Fe2CO (R-3m)

This crystal was modelled from V2CO (R-3m; itself made from CrN by substitution) by replacing V by Fe.

Method
We optimised the atoms and lattice with plane-wave LDA in VASP, keeping the symmetry. We then ran r2SCAN (VASP) and AM05 (Quantum ESPRESSO) on the result. For comparison we relaxed it with the machine-learned potential PET-OMat-S.

Computing times, on virtual CPUs of a shared server
Method | k-points | One run
LDA (VASP) | 14×14×14 | not given
AM05 (Quantum ESPRESSO) | 14×14×14 | 71 s on 6 CPUs
r2SCAN (VASP) | 14×14×14 | not given
PET-OMat-S | n/a | under 1 s on 1 CPU
One run is the wall time to compute the 4-atom cell from scratch, at fixed geometry with those k-points, plus any analysis of its bands, orbitals and charges, which differs between methods.

The density of states is a broadened average over interpolated bands, and can be 20% or more from the value at the Fermi level itself. The formation energy's elemental references include diamond-cubic C. The Fermi velocity is from interpolated bands, which at times puts it 10 to 20% too low. Bulk Fe2CO was computed with parallel spins. At its relaxed geometry under LDA, the lower of two antiparallel starts ends about 140 meV per magnetic atom higher, and no other order was tried.

Properties
Formation energy (eV/atom): LDA gives −0.432
Spin moment per atom (μB): LDA gives 0.91, r2SCAN gives 1.04, AM05 gives 0.97
Volume per atom (Å³): LDA gives 8.22, PET-OMat-S gives 10.27
Bulk modulus (GPa): PET-OMat-S gives 104
Density of states at E_F (states/eV per atom): LDA gives 0.96, r2SCAN gives 0.85, AM05 gives 0.87
Mean Fermi velocity (10⁵ m/s): LDA gives 1.9, r2SCAN gives 1.8, AM05 gives 2.0

It has no band gap in LDA, and the states at the Fermi level are mainly Fe d.

Stability
At 0 K, PET-OMat-S finds it unstable, with imaginary vibration at the zone centre (down to 195i cm⁻¹).

Structure
Trigonal, R-3m (No. 166, hexagonal axes), with a = 2.855 Å, c = 13.964 Å
C 3a (0, 0, 0)
O 3b (0, 0, 1/2)
Fe 6c (0, 0, 0.2645)